NbReO4 (Cmmm)

This crystal was built from NbOsO4 (Cmmm; itself made from OsO2 by substitution) by replacing Os by Re.

Method
The geometry is from LDA (VASP, 520 eV cutoff) under symmetry constraints. Values from the machine-learned potential SevenNet-0 follow a separate relaxation.

Computing times, on virtual CPUs of a shared server
Method | k-points | One run
LDA (VASP) | 7×7×13 | 3.4 min on 1 CPU
revTPSS (VASP) | 7×7×13 | 6.9 min on 2 CPUs
SevenNet-0 | n/a | under 1 s on 1 CPU
One run is the wall time to compute the 6-atom cell from scratch, at fixed geometry with those k-points, plus any analysis of its bands, orbitals and charges, which differs between methods.

A machine-learned potential finds that this structure, once disturbed, distorts and gains at least 48 meV per atom. The density of states is a broadened average over interpolated bands, and can be 20% or more from the value at the Fermi level itself.

Structure
The crystal is orthorhombic (Cmmm). Its primitive cell in JSON:
{"lattice_angstrom": [[3.4689, -3.4959, 0.0], [3.4689, 3.4959, 0.0], [0.0, 0.0, 2.7144]], "species": ["O", "O", "O", "O", "Nb", "Re"], "fractional": [[0.7134, 0.2866, 0.0], [0.219, 0.219, 0.5], [0.781, 0.781, 0.5], [0.2866, 0.7134, 0.0], [0.0, 0.0, 0.0], [0.5, 0.5, 0.5]]}

Stability
At 0 K, SevenNet-0 finds it unstable, with imaginary vibration in a supercell of 48 atoms (down to 185i cm⁻¹).

Properties
Property | LDA | SevenNet-0
Formation energy (eV/atom) | −2.341 | −1.902
Volume per atom (Å³) | 10.97 | 11.84
Bulk modulus (GPa) | n/a | 218
Density of states at E_F (states/eV per atom) | 0.34 | n/a

It has no band gap in LDA.